Relaxed structures: KTlI2

Films of KTlI2 with (110) faces were cut to different thicknesses. Each has the bulk's composition, and bare surfaces. The in-plane lattice was held at the bulk's, and all atoms relaxed.

The (110) surface of KTlI2 (P4/mmm), 6.1 Å film, relaxed in PBE (VASP):
8
Lattice="8.6113 0 0 0 6.1085 0 0 0 16.0529" pbc="T T F"
I 2.141 0 6.497
I 6.47 0 6.497
K 4.306 3.054 6.625
Tl 0 3.054 6.853
Tl 0 0 9.2
K 4.306 0 9.428
I 2.141 3.054 9.556
I 6.47 3.054 9.556

The (110) surface of KTlI2 (P4/mmm), 9.2 Å film, relaxed in PBE (VASP):
12
Lattice="8.6113 0 0 0 6.1085 0 0 0 19.1057" pbc="T T F"
I 2.147 0 6.523
I 6.464 0 6.523
K 4.306 3.054 6.512
Tl 0 3.054 6.767
Tl 0 0 9.553
K 4.306 0 9.553
I 2.136 3.054 9.553
I 6.475 3.054 9.553
Tl 0 3.054 12.339
I 2.147 0 12.582
I 6.464 0 12.582
K 4.306 3.054 12.594

The (110) surface of KTlI2 (P4/mmm), 12.2 Å film, relaxed in PBE (VASP):
16
Lattice="8.6113 0 0 0 6.1085 0 0 0 22.1586" pbc="T T F"
I 2.139 0 6.499
I 6.472 0 6.499
K 4.306 3.054 6.546
Tl 0 3.054 6.79
Tl 0 0 9.391
K 4.306 0 9.468
I 2.149 3.054 9.538
I 6.463 3.054 9.538
I 2.149 0 12.62
I 6.463 0 12.62
K 4.306 3.054 12.69
Tl 0 3.054 12.768
Tl 0 0 15.368
K 4.306 0 15.612
I 2.139 3.054 15.66
I 6.472 3.054 15.66

The (110) surface of KTlI2 (P4/mmm), 15.3 Å film, relaxed in PBE (VASP):
20
Lattice="8.6113 0 0 0 6.1085 0 0 0 25.2115" pbc="T T F"
I 2.142 0 6.508
I 6.47 0 6.508
K 4.306 3.054 6.54
Tl 0 3.054 6.776
Tl 0 0 9.433
K 4.306 0 9.506
I 2.139 3.054 9.538
I 6.472 3.054 9.538
I 2.159 0 12.606
I 6.453 0 12.606
Tl 0 3.054 12.606
K 4.306 3.054 12.606
K 4.306 0 15.706
I 2.139 3.054 15.674
I 6.472 3.054 15.674
Tl 0 0 15.778
Tl 0 3.054 18.436
I 2.142 0 18.704
I 6.47 0 18.704
K 4.306 3.054 18.671
